Relaxed structures: Zr2GeSiO8

One point defect at a time was put into Zr2GeSiO8: O vacancy (next to 1 Si); O interstitial. The perfect cell has 24 atoms. Its lattice was held, and the atoms relaxed.

A neutral O vacancy (next to 1 Si) in Zr2GeSiO8 (I-4), 24-atom cell, relaxed in LDA (Quantum ESPRESSO):
23
Lattice="2.3857 5.201 -2.3856 -2.3857 5.201 2.3856 4.7711 0 4.7714" pbc="T T T"
Ge 2.369 2.615 0.004
Zr 2.412 7.774 0.015
O 1.028 3.462 0.8
O -0.805 6.931 1.086
O 3.981 6.941 1.083
O 0.802 0.8 1.179
O 1.602 6.024 1.187
O 3.563 4.361 1.603
O 1.299 8.653 1.558
Si -2.267 5.086 2.289
Zr 2.383 0.006 2.388
Zr 4.757 2.605 2.423
Si 2.38 5.203 2.392
Ge 4.757 7.796 2.407
O 1.166 4.38 3.162
O 5.958 4.393 3.166
O 3.44 8.656 3.19
O 3.982 0.832 3.569
O 3.18 6.043 3.571
O 0.798 6.963 3.695
O 5.566 7.005 3.745
O 3.672 3.496 4.03
Zr 4.801 5.226 4.735

A neutral O interstitial in Zr2GeSiO8 (I-4), 24-atom cell, relaxed in LDA (Quantum ESPRESSO):
25
Lattice="2.3857 5.201 -2.3856 -2.3857 5.201 2.3856 4.7711 0 4.7714" pbc="T T T"
Ge 2.334 2.65 -0.061
Zr 2.331 7.79 -0.032
Zr 4.72 5.175 0.061
O 1.024 3.422 0.793
O 3.966 6.967 0.98
O 1.457 6.1 1.095
O -0.817 6.882 1.067
O 0.822 0.844 1.168
O -1.164 4.335 1.557
O 3.079 4.503 1.574
O 1.368 8.626 1.655
O 4.411 4.63 2.079
Si -2.317 5.191 2.363
Si 1.974 5.521 2.539
O 1.034 4.377 3.198
O 3.516 8.597 3.166
O 6.217 4.236 3.28
O 0.905 6.831 3.493
O 4.003 0.795 3.57
O 3.109 6.024 3.619
O 5.554 6.863 3.624
O 3.698 3.394 3.93
Zr 4.746 5.144 4.635
Ge 2.391 2.548 4.71
Zr 2.478 7.752 4.791
